Relaxed structures: Ga2AlNP2

In Ga2AlNP2, every Ga atom was replaced by B or In. Each began in the structure of Ga2AlNP2, and the atoms and the lattice relaxed within its symmetry.

Ga2AlNP2 (Imm2), relaxed in PBEsol (VASP):
{"group": "Imm2", "cell": {"a": 3.616, "b": 3.666, "c": 15.018}, "sites": [["Al", "2b", 0, 0.5, 0.3565], ["Ga", "2b", 0, 0.5, 0.6675], ["Ga", "2b", 0, 0.5, 0.9789], ["N", "2a", 0, 0, 0.912], ["P", "2a", 0, 0, 0.2613], ["P", "2a", 0, 0, 0.5737]]}

Ga2AlNP2 (Imm2), relaxed in r2SCAN (GPAW):
{"group": "Imm2", "cell": {"a": 3.627, "b": 3.686, "c": 15.156}, "sites": [["Al", "2a", 0, 0, 0.3558], ["Ga", "2a", 0, 0, 0.6678], ["Ga", "2a", 0, 0, 0.979], ["N", "2b", 0, 0.5, 0.9114], ["P", "2b", 0, 0.5, 0.2622], ["P", "2b", 0, 0.5, 0.5738]]}

B2AlNP2 (Imm2), unstable to distortion according to a learned potential, relaxed in PBEsol (VASP):
{"group": "Imm2", "cell": {"a": 3.1, "b": 3.223, "c": 13.801}, "sites": [["Al", "2b", 0, 0.5, 0.6401], ["B", "2b", 0, 0.5, 0.0077], ["B", "2b", 0, 0.5, 0.3429], ["N", "2a", 0, 0, 0.5683], ["P", "2a", 0, 0, 0.2646], ["P", "2a", 0, 0, 0.9264]]}

B2AlNP2 (Imm2), unstable to distortion according to a learned potential, relaxed in revPBE+D3(BJ) (CP2K):
{"group": "Imm2", "cell": {"a": 3.072, "b": 3.182, "c": 13.622}, "sites": [["Al", "2a", 0, 0, 0.6405], ["B", "2a", 0, 0, 0.0075], ["B", "2a", 0, 0, 0.3429], ["N", "2b", 0, 0.5, 0.5689], ["P", "2b", 0, 0.5, 0.2642], ["P", "2b", 0, 0.5, 0.9261]]}

In2AlNP2 (Imm2), relaxed in revPBE+D3(BJ) (CP2K):
{"group": "Imm2", "cell": {"a": 3.729, "b": 3.928, "c": 15.872}, "sites": [["Al", "2b", 0, 0.5, 0.3543], ["In", "2b", 0, 0.5, 0.672], ["In", "2b", 0, 0.5, 0.9717], ["N", "2a", 0, 0, 0.9009], ["P", "2a", 0, 0, 0.2754], ["P", "2a", 0, 0, 0.5756]]}

In2AlNP2 (Imm2), held on the lattice of Ga2AlNP2, relaxed in PBEsol (VASP):
{"group": "Imm2", "cell": {"a": 3.616, "b": 3.666, "c": 15.018}, "sites": [["Al", "2b", 0, 0.5, 0.3579], ["In", "2b", 0, 0.5, 0.673], ["In", "2b", 0, 0.5, 0.9714], ["N", "2a", 0, 0, 0.9], ["P", "2a", 0, 0, 0.2741], ["P", "2a", 0, 0, 0.5735]]}

In2AlNP2 (Imm2), held on the lattice of Ga2AlNP2, relaxed in revPBE+D3(BJ) (CP2K):
{"group": "Imm2", "cell": {"a": 3.595, "b": 3.653, "c": 14.916}, "sites": [["Al", "2b", 0, 0.5, 0.3578], ["In", "2b", 0, 0.5, 0.6738], ["In", "2b", 0, 0.5, 0.9708], ["N", "2a", 0, 0, 0.8982], ["P", "2a", 0, 0, 0.2757], ["P", "2a", 0, 0, 0.5738]]}
